Relaxed structures: Cd6HgTe7

In Cd6HgTe7, every Hg atom was replaced by Mg or Pb. Each began in the structure of Cd6HgTe7, and the atoms and the lattice relaxed within its symmetry.

Cd6HgTe7 (R3m), relaxed in SOGGA11 (VASP):
{"group": "R3m", "cell": {"a": 4.782, "c": 81.94}, "sites": [["Cd", "3a", 0, 0, 0.1428], ["Cd", "3a", 0, 0, 0.2858], ["Cd", "3a", 0, 0, 0.4286], ["Cd", "3a", 0, 0, 0.5714], ["Cd", "3a", 0, 0, 0.7143], ["Cd", "3a", 0, 0, 0.8571], ["Hg", "3a", 0, 0, 0], ["Te", "3a", 0, 0, 0.1071], ["Te", "3a", 0, 0, 0.25], ["Te", "3a", 0, 0, 0.3929], ["Te", "3a", 0, 0, 0.5357], ["Te", "3a", 0, 0, 0.6786], ["Te", "3a", 0, 0, 0.8214], ["Te", "3a", 0, 0, 0.9643]]}

Cd6MgTe7 (R3m), relaxed in SOGGA11 (VASP):
{"group": "R3m", "cell": {"a": 4.765, "c": 81.694}, "sites": [["Cd", "3a", 0, 0, 0.1428], ["Cd", "3a", 0, 0, 0.2864], ["Cd", "3a", 0, 0, 0.4282], ["Cd", "3a", 0, 0, 0.5719], ["Cd", "3a", 0, 0, 0.7137], ["Cd", "3a", 0, 0, 0.8573], ["Mg", "3a", 0, 0, 0.9998], ["Te", "3a", 0, 0, 0.0348], ["Te", "3a", 0, 0, 0.1786], ["Te", "3a", 0, 0, 0.3222], ["Te", "3a", 0, 0, 0.464], ["Te", "3a", 0, 0, 0.6077], ["Te", "3a", 0, 0, 0.7495], ["Te", "3a", 0, 0, 0.8931]]}
